Relaxed structures: Na3Mn2SbO6

One point defect at a time was put into Na3Mn2SbO6: Mn vacancy; Sb vacancy. The perfect cell has 48 atoms. Its lattice was held, and the atoms relaxed.

A neutral Mn vacancy in Na3Mn2SbO6 (C2/m), 48-atom cell, spin-polarized, relaxed in HSE06:
{"group": "C2", "cell": {"a": 14.189, "b": 9.483, "c": 10.924, "beta": 130.17}, "sites": [["Mn", "2a", 0, 0.0441, 0], ["Mn", "2a", 0, 0.7132, 0], ["Mn", "2b", 0, 0.2059, 0.5], ["Mn", "4c", 0.2431, 0.7054, 0.7408], ["Mn", "4c", 0.2465, 0.5394, 0.2526], ["Na", "4c", 0.1129, 0.5411, 0.8466], ["Na", "4c", 0.1204, 0.6994, 0.3811], ["Na", "4c", 0.1208, 0.0494, 0.3729], ["Na", "4c", 0.1224, 0.3767, 0.3771], ["Na", "4c", 0.1271, 0.8806, 0.8796], ["Na", "4c", 0.1332, 0.202, 0.8853], ["O", "4c", 0.0545, 0.533, 0.1587], ["O", "4c", 0.0567, 0.0484, 0.6509], ["O", "4c", 0.0567, 0.2238, 0.1616], ["O", "4c", 0.0662, 0.7434, 0.6763], ["O", "4c", 0.0724, 0.8706, 0.1746], ["O", "4c", 0.0856, 0.3406, 0.6795], ["O", "4c", 0.1671, 0.7207, 0.0775], ["O", "4c", 0.1672, 0.8794, 0.5637], ["O", "4c", 0.1686, 0.3773, 0.0675], ["O", "4c", 0.1971, 0.0221, 0.0936], ["O", "4c", 0.1991, 0.2189, 0.5865], ["O", "4c", 0.2066, 0.5264, 0.5937], ["Sb", "2a", 0, 0.3759, 0], ["Sb", "2b", 0, 0.8744, 0.5], ["Sb", "4c", 0.2489, 0.8742, 0.2587]]}

A neutral Mn vacancy in Na3Mn2SbO6 (C2/m), 48-atom cell, spin-polarized, relaxed in PBEsol:
{"group": "C2", "cell": {"a": 14.155, "b": 9.445, "c": 10.921, "beta": 130.24}, "sites": [["Mn", "2a", 0, 0.0409, 0], ["Mn", "2a", 0, 0.7098, 0], ["Mn", "2b", 0, 0.2061, 0.5], ["Mn", "4c", 0.244, 0.7052, 0.7439], ["Mn", "4c", 0.2465, 0.542, 0.2524], ["Na", "4c", 0.1143, 0.5444, 0.8515], ["Na", "4c", 0.1202, 0.7005, 0.3807], ["Na", "4c", 0.1215, 0.3766, 0.3784], ["Na", "4c", 0.122, 0.0506, 0.3732], ["Na", "4c", 0.1278, 0.8807, 0.8806], ["Na", "4c", 0.1333, 0.1994, 0.883], ["O", "4c", 0.0557, 0.213, 0.1592], ["O", "4c", 0.0561, 0.5261, 0.163], ["O", "4c", 0.0579, 0.0491, 0.6523], ["O", "4c", 0.0683, 0.7409, 0.6784], ["O", "4c", 0.0725, 0.8804, 0.1725], ["O", "4c", 0.0787, 0.3429, 0.6741], ["O", "4c", 0.1711, 0.8798, 0.5677], ["O", "4c", 0.1734, 0.3708, 0.0755], ["O", "4c", 0.1799, 0.718, 0.085], ["O", "4c", 0.1984, 0.0273, 0.0912], ["O", "4c", 0.2008, 0.219, 0.5869], ["O", "4c", 0.2043, 0.5361, 0.5974], ["Sb", "2a", 0, 0.3714, 0], ["Sb", "2b", 0, 0.8741, 0.5], ["Sb", "4c", 0.2485, 0.3756, 0.7428]]}

A neutral Mn vacancy in Na3Mn2SbO6 (C2/m), 48-atom cell, spin-polarized, relaxed in r2SCAN:
{"group": "C2", "cell": {"a": 14.142, "b": 9.473, "c": 10.882, "beta": 130.03}, "sites": [["Mn", "2a", 0, 0.0439, 0], ["Mn", "2a", 0, 0.7133, 0], ["Mn", "2b", 0, 0.2059, 0.5], ["Mn", "4c", 0.2437, 0.7056, 0.7411], ["Mn", "4c", 0.2471, 0.5392, 0.2531], ["Na", "4c", 0.1136, 0.5425, 0.848], ["Na", "4c", 0.1203, 0.6983, 0.3805], ["Na", "4c", 0.1205, 0.0504, 0.3726], ["Na", "4c", 0.1218, 0.3767, 0.3767], ["Na", "4c", 0.1272, 0.8812, 0.8792], ["Na", "4c", 0.1338, 0.2007, 0.8859], ["O", "4c", 0.0553, 0.5334, 0.1602], ["O", "4c", 0.0569, 0.2229, 0.1625], ["O", "4c", 0.0574, 0.0476, 0.6526], ["O", "4c", 0.0669, 0.7411, 0.6773], ["O", "4c", 0.0721, 0.8713, 0.1754], ["O", "4c", 0.0842, 0.3415, 0.6797], ["O", "4c", 0.168, 0.7201, 0.0771], ["O", "4c", 0.1684, 0.8789, 0.5637], ["O", "4c", 0.1698, 0.3776, 0.0677], ["O", "4c", 0.1965, 0.0236, 0.0924], ["O", "4c", 0.1988, 0.218, 0.5858], ["O", "4c", 0.2056, 0.528, 0.5925], ["Sb", "2a", 0, 0.3759, 0], ["Sb", "2b", 0, 0.873, 0.5], ["Sb", "4c", 0.2495, 0.8748, 0.259]]}

A neutral Mn vacancy in Na3Mn2SbO6 (C2/m), 48-atom cell, spin-polarized, relaxed in r2SCAN+rVV10:
{"group": "C2", "cell": {"a": 14.074, "b": 9.445, "c": 10.823, "beta": 129.91}, "sites": [["Mn", "2a", 0, 0.0437, 0], ["Mn", "2a", 0, 0.7133, 0], ["Mn", "2b", 0, 0.206, 0.5], ["Mn", "4c", 0.244, 0.7058, 0.7411], ["Mn", "4c", 0.2474, 0.5392, 0.2532], ["Na", "4c", 0.1137, 0.543, 0.8483], ["Na", "4c", 0.1203, 0.6977, 0.3803], ["Na", "4c", 0.1203, 0.0508, 0.3723], ["Na", "4c", 0.1211, 0.3769, 0.3763], ["Na", "4c", 0.1273, 0.8814, 0.879], ["Na", "4c", 0.1343, 0.2001, 0.8862], ["O", "4c", 0.0554, 0.5338, 0.1607], ["O", "4c", 0.057, 0.2228, 0.1631], ["O", "4c", 0.0575, 0.0473, 0.6533], ["O", "4c", 0.0669, 0.74, 0.6776], ["O", "4c", 0.072, 0.8713, 0.1761], ["O", "4c", 0.0835, 0.342, 0.6798], ["O", "4c", 0.1684, 0.72, 0.0767], ["O", "4c", 0.1688, 0.8788, 0.5633], ["O", "4c", 0.1701, 0.3778, 0.0673], ["O", "4c", 0.1961, 0.0241, 0.0917], ["O", "4c", 0.1983, 0.2177, 0.5851], ["O", "4c", 0.205, 0.5284, 0.5917], ["Sb", "2a", 0, 0.376, 0], ["Sb", "2b", 0, 0.8724, 0.5], ["Sb", "4c", 0.2497, 0.8749, 0.2592]]}

A neutral Sb vacancy in Na3Mn2SbO6 (C2/m), 48-atom cell, spin-polarized, relaxed in HSE06:
47
Lattice="4.6088 4.7413 -5.3936 4.6088 -4.7413 -5.3936 -6.3764 -4.7413 -5.3869" pbc="T T T"
Mn 1.968 -3.145 -13.413
O 0.077 -3.28 -12.455
O -0.052 -6.216 -12.362
O 2.583 -4.535 -12.432
O 2.723 -1.394 -12.208
Na 3.739 -3.148 -10.97
Na 0.947 -4.721 -10.847
Na 6.496 -1.596 -10.809
Na -1.806 -6.31 -10.733
Na -1.788 -3.191 -10.74
Na 3.714 0.044 -10.718
Na 1.004 -1.546 -10.582
Na -1.566 -0.002 -10.494
O 1.987 -6.176 -9.37
O 1.995 -3.299 -9.337
O 7.085 -0.052 -9.273
O -0.818 -1.928 -9.195
O -0.992 -7.603 -9.069
O 4.518 -1.467 -9.081
O 4.556 1.447 -9.075
O -0.926 -4.768 -8.985
O 2.147 0.015 -8.996
Sb 2.789 -4.751 -8.256
Mn 0.036 -6.354 -8.096
Mn 5.549 -3.182 -8.073
Mn 0.069 -3.127 -8.142
Mn 2.718 -1.569 -8.089
Mn -2.582 -1.503 -8.074
Mn 2.727 1.565 -8.094
Sb -2.714 -4.734 -7.95
Sb 5.504 -0.022 -8.045
O 1.005 -4.749 -7.217
O 3.547 -3.277 -7.101
O 1.128 -1.856 -7.088
O 1.102 1.881 -7.113
O -4.414 -4.744 -6.866
O -1.906 -3.264 -6.882
O 3.896 0.02 -6.849
Na -0.877 -1.454 -5.673
Na 1.773 0.011 -5.596
Na 1.878 -3.2 -5.412
Na -3.643 -3.15 -5.203
O -0.104 -0.015 -3.891
O 2.818 1.318 -3.791
O 2.908 -1.554 -3.64
Mn 0.927 -1.57 -2.687
O -1.067 -1.508 -1.725

A neutral Sb vacancy in Na3Mn2SbO6 (C2/m), 48-atom cell, spin-polarized, relaxed in PBEsol:
47
Lattice="4.5901 4.7224 -5.3875 4.5901 -4.7224 -5.3875 -6.3605 -4.7224 -5.3893" pbc="T T T"
Mn 1.974 -3.14 -13.414
O 0.104 -3.246 -12.456
O -0.031 -6.225 -12.366
O 2.576 -4.552 -12.446
O 2.698 -1.39 -12.181
Na 3.72 -3.131 -10.964
Na 0.932 -4.711 -10.835
Na 6.462 -1.626 -10.782
Na -1.793 -3.15 -10.744
Na 0.972 -1.549 -10.581
Na -1.657 0.008 -10.561
O 1.986 -6.166 -9.377
O 1.992 -3.274 -9.349
O 7.082 -0.08 -9.284
O -0.862 -1.889 -9.154
O -0.999 -7.571 -9.056
O 4.48 -1.488 -9.078
O 4.533 1.468 -9.076
O -0.903 -4.726 -8.982
O 2.134 0.013 -8.978
Sb 2.78 -4.734 -8.244
Mn 0.025 -6.333 -8.083
Mn 5.532 -3.178 -8.067
Mn 0.063 -3.097 -8.131
Mn 2.69 -1.563 -8.095
Mn -2.526 -1.458 -8.068
Mn 2.7 1.553 -8.087
Sb 5.49 -0.027 -8.042
Sb -2.718 -4.702 -7.947
O 0.974 -4.726 -7.201
O 3.553 -3.249 -7.078
O 1.112 -1.855 -7.095
O 1.086 1.872 -7.119
O 3.545 3.196 -7.096
O -4.449 -4.727 -6.861
O -1.942 -3.212 -6.857
O 3.883 0.023 -6.826
Na -0.869 -1.496 -5.632
Na 1.786 -0.003 -5.586
Na 1.869 -3.179 -5.392
Na 4.552 -1.572 -5.351
Na -0.886 -4.672 -5.332
Na -3.656 -3.126 -5.202
O -0.068 -0.016 -3.892
O 2.783 1.339 -3.799
O 2.89 -1.563 -3.647
Mn 0.93 -1.554 -2.688

A neutral Sb vacancy in Na3Mn2SbO6 (C2/m), 48-atom cell, spin-polarized, relaxed in r2SCAN:
47
Lattice="4.6019 4.7367 -5.3687 4.6019 -4.7367 -5.3687 -6.3736 -4.7367 -5.3678" pbc="T T T"
Mn 1.97 -3.153 -13.359
O 2.582 -4.542 -12.364
O 0.071 -3.268 -12.387
O -0.048 -6.221 -12.305
O 2.715 -1.399 -12.155
Na 3.735 -3.137 -10.913
Na 0.927 -4.719 -10.783
Na 6.481 -1.613 -10.74
Na 0.992 -1.55 -10.547
Na -1.614 -0.002 -10.5
O 1.983 -6.175 -9.329
O 1.991 -3.287 -9.296
O -0.831 -1.906 -9.156
O 7.095 -0.053 -9.233
O 4.512 -1.474 -9.057
O 4.555 1.457 -9.052
O -0.989 -7.611 -9.045
O -0.922 -4.76 -8.971
O 2.132 0.02 -8.983
Sb 2.784 -4.745 -8.205
Mn 0.029 -6.36 -8.061
Mn 0.062 -3.11 -8.104
Mn 2.702 -1.56 -8.06
Mn 2.711 1.558 -8.06
Mn 5.543 -3.181 -8.036
Mn -2.564 -1.486 -8.039
Sb 5.499 -0.022 -8.009
Sb -2.715 -4.727 -7.929
O 0.991 -4.741 -7.162
O 1.088 1.865 -7.07
O 3.544 3.222 -7.062
O 3.554 -3.273 -7.042
O 1.119 -1.838 -7.048
O -1.911 -3.25 -6.85
O -4.423 -4.74 -6.838
O 3.88 0.016 -6.819
Na -0.876 -1.472 -5.629
Na 1.773 0.005 -5.562
Na 1.873 -3.184 -5.371
Na -0.878 -4.691 -5.321
Na 4.556 -1.582 -5.336
Na 4.578 1.564 -5.342
Na -3.651 -3.145 -5.186
O -0.095 -0.014 -3.876
O 2.808 1.332 -3.789
O 2.899 -1.559 -3.643
Mn 0.927 -1.566 -2.675

A neutral Sb vacancy in Na3Mn2SbO6 (C2/m), 48-atom cell, spin-polarized, relaxed in r2SCAN+rVV10:
47
Lattice="4.5864 4.7224 -5.3369 4.5864 -4.7224 -5.3369 -6.3575 -4.7224 -5.3405" pbc="T T T"
Mn 1.962 -3.149 -13.285
O 2.575 -4.53 -12.284
O 0.065 -3.255 -12.309
O -0.049 -6.204 -12.232
O 2.704 -1.399 -12.088
Na 3.726 -3.126 -10.846
Na 0.913 -4.705 -10.714
Na 6.456 -1.614 -10.669
Na 0.985 -1.545 -10.493
Na -1.622 -0.003 -10.451
O 1.972 -6.16 -9.273
O 1.981 -3.273 -9.242
O 7.081 -0.048 -9.18
O -0.832 -1.893 -9.11
O -0.985 -7.597 -9.003
O 4.499 -1.471 -9.014
O 4.54 1.457 -9.008
O -0.92 -4.747 -8.935
O 2.117 0.021 -8.945
Sb 2.771 -4.73 -8.15
Mn 0.056 -3.096 -8.057
Mn 0.025 -6.346 -8.017
Mn 5.525 -3.172 -7.989
Mn 2.689 -1.552 -8.016
Mn -2.557 -1.479 -7.993
Sb 5.482 -0.021 -7.963
Mn 2.697 1.551 -8.016
Sb -2.708 -4.713 -7.893
O 0.98 -4.726 -7.11
O 3.543 -3.26 -6.988
O 1.109 -1.824 -7.002
O 1.078 1.851 -7.022
O 3.532 3.211 -7.008
O -4.414 -4.726 -6.8
O -1.904 -3.239 -6.813
O 3.859 0.014 -6.78
Na -0.874 -1.469 -5.592
Na 1.761 0.003 -5.528
Na -0.868 -4.678 -5.301
Na 1.863 -3.165 -5.332
Na 4.538 -1.586 -5.311
Na 4.561 1.567 -5.319
Na -3.646 -3.141 -5.159
O -0.095 -0.012 -3.855
O 2.798 1.333 -3.776
O 2.887 -1.557 -3.634
Mn 0.924 -1.559 -2.659
